Relaxed structures: LaRu2Zn2C

In LaRu2Zn2C, every Ru atom was replaced by Fe or Os. Each began in the structure of LaRu2Zn2C, and the atoms and the lattice relaxed within its symmetry.

LaRu2Zn2C (P4/mmm), relaxed in r2SCAN (our DFT code):
{"group": "P4/mmm", "cell": {"a": 4.111, "c": 5.61}, "sites": [["C", "1b", 0, 0, 0.5], ["La", "1a", 0, 0, 0], ["Ru", "2e", 0, 0.5, 0.5], ["Zn", "2h", 0.5, 0.5, 0.2247]]}

LaRu2Zn2C (P4/mmm), relaxed in PBEsol (our DFT code):
{"group": "P4/mmm", "cell": {"a": 4.079, "c": 5.567}, "sites": [["C", "1b", 0, 0, 0.5], ["La", "1a", 0, 0, 0], ["Ru", "2e", 0, 0.5, 0.5], ["Zn", "2h", 0.5, 0.5, 0.2219]]}

LaRu2Zn2C (P4/mmm), relaxed in optB88-vdW (VASP):
{"group": "P4/mmm", "cell": {"a": 4.136, "c": 5.629}, "sites": [["C", "1b", 0, 0, 0.5], ["La", "1a", 0, 0, 0], ["Ru", "2e", 0, 0.5, 0.5], ["Zn", "2h", 0.5, 0.5, 0.2223]]}

LaRu2Zn2C (P4/mmm), relaxed in r2SCAN+rVV10 (our DFT code):
{"group": "P4/mmm", "cell": {"a": 4.1, "c": 5.585}, "sites": [["C", "1b", 0, 0, 0.5], ["La", "1a", 0, 0, 0], ["Ru", "2e", 0, 0.5, 0.5], ["Zn", "2h", 0.5, 0.5, 0.2239]]}

LaRu2Zn2C (P4/mmm), relaxed in mBEEF (VASP):
{"group": "P4/mmm", "cell": {"a": 4.094, "c": 5.648}, "sites": [["C", "1b", 0, 0, 0.5], ["La", "1a", 0, 0, 0], ["Ru", "2e", 0, 0.5, 0.5], ["Zn", "2h", 0.5, 0.5, 0.2259]]}

LaRu2Zn2C (P4/mmm), relaxed in HSE06 (our DFT code):
{"group": "P4/mmm", "cell": {"a": 4.097, "c": 5.631}, "sites": [["C", "1b", 0, 0, 0.5], ["La", "1a", 0, 0, 0], ["Ru", "2e", 0, 0.5, 0.5], ["Zn", "2h", 0.5, 0.5, 0.2266]]}

LaRu2Zn2C (P4/mmm), relaxed in HSE12 (our DFT code):
{"group": "P4/mmm", "cell": {"a": 4.094, "c": 5.628}, "sites": [["C", "1b", 0, 0, 0.5], ["La", "1a", 0, 0, 0], ["Ru", "2e", 0, 0.5, 0.5], ["Zn", "2h", 0.5, 0.5, 0.2278]]}

LaRu2Zn2C (P4/mmm), relaxed in vdW-DF-cx (SIESTA):
{"group": "P4/mmm", "cell": {"a": 4.092, "c": 5.558}, "sites": [["C", "1b", 0, 0, 0.5], ["La", "1a", 0, 0, 0], ["Ru", "2e", 0, 0.5, 0.5], ["Zn", "2h", 0.5, 0.5, 0.221]]}

LaFe2Zn2C (P4/mmm), spin-polarized, relaxed in PBEsol (our DFT code):
{"group": "P4/mmm", "cell": {"a": 3.847, "c": 5.612}, "sites": [["C", "1b", 0, 0, 0.5], ["Fe", "2e", 0, 0.5, 0.5], ["La", "1a", 0, 0, 0], ["Zn", "2h", 0.5, 0.5, 0.2323]]}

LaFe2Zn2C (P4/mmm), spin-polarized, relaxed in r2SCAN+rVV10 (our DFT code):
{"group": "P4/mmm", "cell": {"a": 3.97, "c": 5.721}, "sites": [["C", "1b", 0, 0, 0.5], ["Fe", "2e", 0, 0.5, 0.5], ["La", "1a", 0, 0, 0], ["Zn", "2h", 0.5, 0.5, 0.2301]]}

LaFe2Zn2C (P4/mmm), spin-polarized, relaxed in mBEEF (VASP):
{"group": "P4/mmm", "cell": {"a": 3.968, "c": 5.786}, "sites": [["C", "1b", 0, 0, 0.5], ["Fe", "2e", 0, 0.5, 0.5], ["La", "1a", 0, 0, 0], ["Zn", "2h", 0.5, 0.5, 0.2344]]}

LaFe2Zn2C (P4/mmm), spin-polarized, relaxed in HSE12 (our DFT code) (doubtful):
{"group": "P4/mmm", "cell": {"a": 4.107, "c": 5.654}, "sites": [["C", "1b", 0, 0, 0.5], ["Fe", "2e", 0, 0.5, 0.5], ["La", "1a", 0, 0, 0], ["Zn", "2h", 0.5, 0.5, 0.2242]]}

LaOs2Zn2C (P4/mmm), relaxed in PBEsol (our DFT code):
{"group": "P4/mmm", "cell": {"a": 4.08, "c": 5.622}, "sites": [["C", "1b", 0, 0, 0.5], ["La", "1a", 0, 0, 0], ["Os", "2e", 0, 0.5, 0.5], ["Zn", "2h", 0.5, 0.5, 0.216]]}

LaOs2Zn2C (P4/mmm), relaxed in optB88-vdW (VASP):
{"group": "P4/mmm", "cell": {"a": 4.138, "c": 5.686}, "sites": [["C", "1b", 0, 0, 0.5], ["La", "1a", 0, 0, 0], ["Os", "2e", 0, 0.5, 0.5], ["Zn", "2h", 0.5, 0.5, 0.216]]}

LaOs2Zn2C (P4/mmm), relaxed in r2SCAN+rVV10 (our DFT code):
{"group": "P4/mmm", "cell": {"a": 4.096, "c": 5.64}, "sites": [["C", "1b", 0, 0, 0.5], ["La", "1a", 0, 0, 0], ["Os", "2e", 0, 0.5, 0.5], ["Zn", "2h", 0.5, 0.5, 0.2177]]}

LaOs2Zn2C (P4/mmm), relaxed in mBEEF (VASP):
{"group": "P4/mmm", "cell": {"a": 4.078, "c": 5.671}, "sites": [["C", "1b", 0, 0, 0.5], ["La", "1a", 0, 0, 0], ["Os", "2e", 0, 0.5, 0.5], ["Zn", "2h", 0.5, 0.5, 0.2159]]}

LaOs2Zn2C (P4/mmm), relaxed in HSE06 (our DFT code):
{"group": "P4/mmm", "cell": {"a": 4.099, "c": 5.679}, "sites": [["C", "1b", 0, 0, 0.5], ["La", "1a", 0, 0, 0], ["Os", "2e", 0, 0.5, 0.5], ["Zn", "2h", 0.5, 0.5, 0.2198]]}

LaOs2Zn2C (P4/mmm), relaxed in HSE12 (our DFT code):
{"group": "P4/mmm", "cell": {"a": 4.095, "c": 5.677}, "sites": [["C", "1b", 0, 0, 0.5], ["La", "1a", 0, 0, 0], ["Os", "2e", 0, 0.5, 0.5], ["Zn", "2h", 0.5, 0.5, 0.2206]]}

LaOs2Zn2C (P4/mmm), relaxed in vdW-DF-cx (SIESTA):
{"group": "P4/mmm", "cell": {"a": 4.094, "c": 5.61}, "sites": [["C", "1b", 0, 0, 0.5], ["La", "1a", 0, 0, 0], ["Os", "2e", 0, 0.5, 0.5], ["Zn", "2h", 0.5, 0.5, 0.2156]]}

LaFe2Zn2C (P4/mmm), held on the lattice of LaRu2Zn2C, spin-polarized, relaxed in r2SCAN (our DFT code):
{"group": "P4/mmm", "cell": {"a": 4.111, "c": 5.611}, "sites": [["C", "1b", 0, 0, 0.5], ["Fe", "2e", 0, 0.5, 0.5], ["La", "1a", 0, 0, 0], ["Zn", "2h", 0.5, 0.5, 0.2316]]}

LaFe2Zn2C (P4/mmm), held on the lattice of LaRu2Zn2C, spin-polarized, relaxed in PBEsol (our DFT code):
{"group": "P4/mmm", "cell": {"a": 4.079, "c": 5.567}, "sites": [["C", "1b", 0, 0, 0.5], ["Fe", "2e", 0, 0.5, 0.5], ["La", "1a", 0, 0, 0], ["Zn", "2h", 0.5, 0.5, 0.2361]]}

LaFe2Zn2C (P4/mmm), held on the lattice of LaRu2Zn2C, spin-polarized, relaxed in optB88-vdW (VASP):
{"group": "P4/mmm", "cell": {"a": 4.136, "c": 5.629}, "sites": [["C", "1b", 0, 0, 0.5], ["Fe", "2e", 0, 0.5, 0.5], ["La", "1a", 0, 0, 0], ["Zn", "2h", 0.5, 0.5, 0.2361]]}

LaFe2Zn2C (P4/mmm), held on the lattice of LaRu2Zn2C, spin-polarized, relaxed in r2SCAN+rVV10 (our DFT code):
{"group": "P4/mmm", "cell": {"a": 4.1, "c": 5.585}, "sites": [["C", "1b", 0, 0, 0.5], ["Fe", "2e", 0, 0.5, 0.5], ["La", "1a", 0, 0, 0], ["Zn", "2h", 0.5, 0.5, 0.2313]]}

LaFe2Zn2C (P4/mmm), held on the lattice of LaRu2Zn2C, spin-polarized, relaxed in mBEEF (VASP):
{"group": "P4/mmm", "cell": {"a": 4.094, "c": 5.648}, "sites": [["C", "1b", 0, 0, 0.5], ["Fe", "2e", 0, 0.5, 0.5], ["La", "1a", 0, 0, 0], ["Zn", "2h", 0.5, 0.5, 0.2336]]}

LaFe2Zn2C (P4/mmm), held on the lattice of LaRu2Zn2C, spin-polarized, relaxed in HSE06 (our DFT code):
{"group": "P4/mmm", "cell": {"a": 4.097, "c": 5.631}, "sites": [["C", "1b", 0, 0, 0.5], ["Fe", "2e", 0, 0.5, 0.5], ["La", "1a", 0, 0, 0], ["Zn", "2h", 0.5, 0.5, 0.2274]]}

LaFe2Zn2C (P4/mmm), held on the lattice of LaRu2Zn2C, spin-polarized, relaxed in HSE12 (our DFT code) (doubtful):
{"group": "P4/mmm", "cell": {"a": 4.094, "c": 5.627}, "sites": [["C", "1b", 0, 0, 0.5], ["Fe", "2e", 0, 0.5, 0.5], ["La", "1a", 0, 0, 0], ["Zn", "2h", 0.5, 0.5, 0.2241]]}
